Computed properties of MoCoNi2 (Cmcm)

The starting structure is a calculated one from the Alexandria database (agm003636644).

Method
We optimised the atoms and lattice with plane-wave r2SCAN in our DFT code, keeping the symmetry. We then ran the hybrid HSE06 (our DFT code) on the result. For comparison we relaxed it with PBEsol (our DFT code) and the machine-learned potential MACE-MPA-0.

Computing times, on virtual CPUs of a shared AMD EPYC server
Method | k-points | One run
r2SCAN (our DFT code) | 8×8×8 | 79 s on 1 CPU
r2SCAN (VASP) | 8×8×8 | not given
PBEsol (our DFT code) | 8×8×8 | 42 s on 1 CPU
OFR2 (VASP) | 8×8×8 | not given
TM (VASP) | 8×8×8 | not given
r2SCAN+rVV10 (our DFT code) | 8×8×8 | 53 s on 1 CPU
HSE06 (our DFT code) | 8×8×8 | 1.9 min on 8 CPUs
MACE-MPA-0 | n/a | under 1 s on 1 CPU
PBEsol+DMFT (w2dynamics) | 8×8×8 | not given
One run is the wall time to compute the 8-atom cell from scratch, at fixed geometry with those k-points, plus any analysis of its bands, orbitals and charges, which differs between methods. DMFT's k-points and times are for primitive cells, which can have fewer atoms, and one run covers its bands and all the iterations of its loop.

The properties listed below are for a state with no moment on Co or Ni. HSE06 tends to make a metal's bands too wide and its moments too large, so a GGA is often nearer to measurement. The density of states is a broadened average over interpolated bands, and can be 20% or more from the value at the Fermi level itself.

Structure
The crystal is orthorhombic (Cmcm). Its primitive cell in POSCAR format:
MoCoNi2
1.0
2.479 -4.4264 0
2.479 4.4264 0
0 0 4.1642
Co Ni Mo
2 4 2
Direct
0.3304 0.6696 0.25
0.6696 0.3304 0.75
0.8246 0.6714 0.25
0.1754 0.3286 0.75
0.6714 0.8246 0.75
0.3286 0.1754 0.25
0.8256 0.1744 0.25
0.1744 0.8256 0.75

Properties
Property | Method and value
Formation energy (eV/atom) | r2SCAN gives 0.046, PBEsol gives −0.084, MACE-MPA-0 gives −0.063
Volume per atom (Å³) | r2SCAN gives 11.42, PBEsol gives 11.32, MACE-MPA-0 gives 11.80
Bulk modulus (GPa) | PBEsol gives 269, MACE-MPA-0 gives 232
Density of states at E_F (states/eV per atom) | r2SCAN gives 0.83, HSE06 gives 0.52, PBEsol gives 0.88
Shear modulus (GPa) | PBEsol gives 105, MACE-MPA-0 gives 107
Debye temperature from elasticity (K) | PBEsol gives 483, MACE-MPA-0 gives 488
Highest phonon at Γ (cm⁻¹) | PBEsol gives 285, MACE-MPA-0 gives 240

It has no band gap in r2SCAN, and the states at the Fermi level are mainly Ni d, Mo d and Co d. It has none in HSE06 either. Dynamical mean-field theory (PBEsol+DMFT in w2dynamics; U = 7.3 eV and J = 0.88 eV on Co d; U = 3.2 eV and J = 0.53 eV on Mo d; U = 8.5 eV and J = 0.93 eV on Ni d) describes the paramagnet at 600 K. Such results depend on U and J. The paramagnet is a Fermi liquid. It has a mass enhancement of 1.4 and no large unscreened d moment.

Stability
At 0 K, PBEsol finds no imaginary vibration at the zone centre. In r2SCAN it is unstable against its elements.